Relaxed structures: HfSn2S6

Sheets with different numbers of layers were taken from layered HfSn2S6, stacked as in the bulk. Each sheet stands free in vacuum, and its atoms and in-plane lattice relaxed.

A sheet of HfSn2S6 (C2/m), 2 layers, relaxed in PBE+D3(BJ) (VASP):
18
Lattice="9.6914 -0.0015 0 -0.683 3.5754 0 0 0 21.7765" pbc="T T F"
S 1.087 0.208 6.479
S 7.297 1.394 6.494
S 3.825 2.584 6.489
Hf 3.167 0.605 7.954
Sn -0.281 1.799 7.959
Sn 5.931 2.986 7.977
S 5.233 1 9.445
S 1.837 2.204 9.421
S 8.047 3.39 9.445
S 7.429 1.419 12.332
S 3.932 2.604 12.331
S 1.133 0.217 12.356
Sn 3.251 0.621 13.817
Hf -0.196 1.815 13.823
Sn 6.047 3.008 13.8
S 5.365 1.025 15.282
S 1.883 2.213 15.298
S 8.153 3.411 15.287
